Relaxed structures: La2ScAlO6

One point defect at a time was put into La2ScAlO6: O interstitial; Al interstitial. The perfect cell has 30 atoms. Its lattice was held, and the atoms relaxed.

La2ScAlO6 (R3), relaxed in r2SCAN (VASP):
{"group": "R3", "cell": {"a": 5.516, "c": 15.241}, "sites": [["Al", "3a", 0, 0, 0.343], ["La", "3a", 0, 0, 0.1228], ["La", "3a", 0, 0, 0.8695], ["O", "9b", 0.0053, 0.4049, 0.0759], ["O", "9b", 0.0304, 0.7355, 0.2612], ["Sc", "3a", 0, 0, 0.6534]]}

La2ScAlO6 (R3), relaxed in PBEsol (VASP):
{"group": "R3", "cell": {"a": 5.501, "c": 15.083}, "sites": [["Al", "3a", 0, 0, 0.6566], ["La", "3a", 0, 0, 0.1308], ["La", "3a", 0, 0, 0.8769], ["O", "9b", 0.0696, 0.6987, 0.4063], ["O", "9b", 0.0707, 0.3363, 0.2565], ["Sc", "3a", 0, 0, 0.3474]]}

A neutral O interstitial in La2ScAlO6 (R3), 30-atom cell, relaxed in r2SCAN (VASP):
31
Lattice="2.7579 4.7768 0 5.5158 0 0 0 0 -15.2408" pbc="T T T"
Sc 5.479 3.2 -14.968
O 3.371 0.193 -14.097
O 1.21 1.8 -14.077
O 3.635 2.856 -14.103
La 5.506 0.03 -13.245
La 2.753 1.635 -12.02
O 4.978 1.666 -11.339
O 7.148 3.554 -11.333
O 4.426 4.479 -11.348
Al 5.522 3.238 -10.328
Sc 5.525 0.063 -9.97
O 6.142 1.842 -9.095
O 4.006 3.427 -9.088
O 6.44 4.49 -9.089
La 2.775 1.667 -8.294
La 5.527 3.271 -6.974
O 1.598 0.466 -6.424
O 4.398 1.344 -6.354
O 2.304 3.281 -6.406
Al 5.559 0.076 -5.458
Sc 2.682 1.691 -5.023
O 6.546 4.534 -4.577
O 6.248 1.377 -4.205
O 3.395 3.5 -4.09
O 3.583 0.625 -3.377
La 5.371 3.098 -3.026
La 8.233 4.728 -1.841
O 4.35 1.867 -1.089
O 7.147 2.85 -1.134
O 2.083 0.029 -1.026
Al 2.713 1.587 -0.082

A neutral O interstitial in La2ScAlO6 (R3), 30-atom cell, relaxed in PBEsol (VASP):
31
Lattice="2.7506 4.7642 0 5.5012 0 0 0 0 -15.0828" pbc="T T T"
Sc 5.467 3.194 -14.8
O 3.357 0.189 -13.934
O 1.209 1.804 -13.92
O 3.634 2.846 -13.946
La 5.495 0.033 -13.106
La 2.749 1.633 -11.898
O 4.971 1.655 -11.237
O 7.138 3.556 -11.229
O 4.405 4.472 -11.244
Al 5.509 3.233 -10.227
Sc 5.511 0.066 -9.857
O 6.118 1.836 -8.988
O 3.996 3.431 -8.98
O 6.431 4.475 -8.982
La 2.768 1.664 -8.209
La 5.511 3.264 -6.904
O 1.599 0.472 -6.376
O 4.375 1.346 -6.303
O 2.295 3.26 -6.348
Al 5.543 0.074 -5.409
Sc 2.672 1.682 -4.965
O 6.516 4.524 -4.538
O 6.236 1.366 -4.151
O 3.373 3.484 -4.029
O 3.575 0.613 -3.335
La 5.361 3.092 -2.985
La 8.216 4.715 -1.829
O 4.345 1.863 -1.089
O 7.117 2.846 -1.135
O 2.08 0.018 -1.021
Al 2.707 1.583 -0.086

A neutral Al interstitial in La2ScAlO6 (R3), 30-atom cell, spin-polarized, relaxed in PBEsol (VASP):
31
Lattice="2.7506 4.7642 0 5.5012 0 0 0 0 -15.0828" pbc="T T T"
Al 2.731 1.606 -14.711
Sc 5.455 3.17 -14.687
O 3.195 0.136 -13.694
O 1.196 1.902 -13.705
O 3.709 2.798 -13.656
La 5.45 0.026 -13.034
La 2.717 1.595 -11.624
O 4.975 1.592 -11.162
O 7.117 3.554 -11.185
O 4.362 4.403 -11.159
Al 5.505 3.179 -10.158
Sc 2.765 4.763 -9.776
O 6.155 1.772 -8.978
O 4.018 3.368 -8.897
O 6.439 4.387 -8.934
La 2.774 1.573 -8.171
La 5.534 3.211 -6.809
O 2.339 3.112 -6.472
O 4.489 1.169 -6.399
O 1.651 0.57 -6.255
Al 2.835 4.61 -5.633
Sc 3.049 1.582 -4.906
O 4.004 3.424 -4.646
O 6.979 4.557 -4.341
O 1.43 1.447 -3.437
La 5.419 3.296 -2.931
La 5.385 0.104 -2.26
Al 2.747 1.679 -2.104
O 2.147 0.2 -1.012
O 1.782 2.831 -0.964
O 4.306 1.757 -0.782
